Crystal record: PbAl2HfSe6 (R-3)

This crystal was derived from PbB2HfO6 (R-3) by replacing O by Se, then replacing B by Al.

The geometry is from r2SCAN (our DFT code, 500 eV cutoff) under symmetry constraints. Values from the hybrid HSE06 (VASP) and PBEsol (our DFT code) follow a separate relaxation.

Computing times, on virtual CPUs of a shared AMD EPYC server
Method | k-points | One run
r2SCAN (our DFT code) | 5×5×5 | 67 s on 1 CPU
PBEsol (our DFT code) | 5×5×5 | 34 s on 1 CPU
LAK (VASP) | 5×5×5 | not given
DD-r2SCANH (VASP) | 3×3×3 | not given
HSE06 (VASP) | 3×3×3 | not given
One run is the wall time to compute the 10-atom cell from scratch, at fixed geometry with those k-points, plus any analysis of its bands, orbitals and charges, which differs between methods. One run of DD-r2SCANH (VASP) leaves out the run for its permittivity. Semilocal runs correct the energies, forces and stresses of HSE06 (VASP) for a coarse k-mesh, and a single run's time leaves them out.

An atom moved by 1.5 Å as the cell relaxed, so its bonds may not be those that it was built with. Spin-orbit coupling is left out of the properties listed below, though the crystal holds Pb. The HSE06 k-mesh is coarse, which can put its gap about 0.05 eV off.

data_PbAl2HfSe6
_symmetry_space_group_name_H-M 'R-3'
_symmetry_Int_Tables_number 148
_cell_length_a 6.506
_cell_length_b 6.506
_cell_length_c 21.858
_cell_angle_alpha 90
_cell_angle_beta 90
_cell_angle_gamma 120
loop_
_atom_site_label
_atom_site_fract_x
_atom_site_fract_y
_atom_site_fract_z
Al1 0 0 0.1694
Se1 0.3346 0.0108 0.2333
Hf1 0 0 0.5
Pb1 0 0 0

Hf has 6 Se at 2.67 Å; Al has 6 Se at 2.56 to 2.61 Å; Pb has 6 Se at 3.05 Å.

At 0 K, r2SCAN finds no imaginary vibration at the zone centre, though PBEsol finds a vibration that is very soft or unstable.

Band gap (eV): r2SCAN gives 1.60, HSE06 gives 2.02, PBEsol gives 1.11
Formation energy (eV/atom): r2SCAN gives −1.032, HSE06 gives −1.024, PBEsol gives −0.866
Volume per atom (Å³): r2SCAN gives 26.71, HSE06 gives 26.59, PBEsol gives 26.07
Bulk modulus (GPa): PBEsol gives 42
Mean electronic permittivity: r2SCAN gives 8.05, PBEsol gives 9.70
Shear modulus (GPa): PBEsol gives 25

In r2SCAN the gap is indirect; the valence edge is mainly Se p; the conduction edge is mainly Hf d and Al s.